Monoclinic BiSbSeTe2 from first principles

The starting structure is that of Sb2SeTe2 (R-3m), with 1/2 of the Sb replaced by Bi in one ordered arrangement.

Our DFT code relaxed the cell in PBE+D3(BJ), with our DFT code's soft PAW datasets, plane waves to 420 eV, Gaussian smearing of 0.02 eV. That geometry also served for r2SCAN (VASP). A copy was also relaxed with the machine-learned potential PET-OMAD-S+D3(BJ).

Computing times, on virtual CPUs of a shared Intel Xeon (Granite Rapids) server
Method | k-points | One run
PBE+D3(BJ) (our DFT code) | 6×4×6 | 65 s on 4 CPUs
r2SCAN (VASP) | 6×4×6 | not given
PET-OMAD-S+D3(BJ) | n/a | under 1 s on 1 CPU
One run is the wall time to compute the 10-atom cell from scratch, at fixed geometry with those k-points, plus any analysis of its bands, orbitals and charges, which differs between methods.

Spin-orbit coupling is left out of the properties listed below, though the crystal holds Bi and Te.

Property | Method and value
Band gap (eV) | r2SCAN gives 0.12
Formation energy (eV/atom) | PBE+D3(BJ) gives −0.247, PET-OMAD-S+D3(BJ) gives −0.240
Volume per atom (Å³) | PBE+D3(BJ) gives 30.76, PET-OMAD-S+D3(BJ) gives 28.91
Bulk modulus (GPa) | PET-OMAD-S+D3(BJ) gives 45

The hybrid PBE0@PBE in the program GPAW has no result, as it needs a gap in the underlying bands, and they have none.

At 0 K, PET-OMAD-S+D3(BJ) finds no imaginary vibration in a supercell of 80 atoms.

The crystal is monoclinic (C2/m). Its primitive cell in extended XYZ format, in Å:
10
Lattice="0 4.2425 0 -0.8572 0 7.3087 9.9266 -2.1213 -0.0678" pbc="T T T"
Se 4.764 2.121 1.834
Se 4.305 0 5.406
Sb 6.432 0 3.214
Sb 2.638 2.121 4.027
Te 8.439 0 1.034
Te 1.08 0 2.64
Te 7.989 2.121 4.601
Te 0.631 2.121 6.207
Bi 3.138 0 0.365
Bi 5.932 2.121 6.876

Bi has 3 Se at 3.04 to 3.05 and 3 Te at 3.06 to 3.07 Å; Sb has 3 Se at 3.03 to 3.05 and 3 Te at 2.96 to 2.97 Å.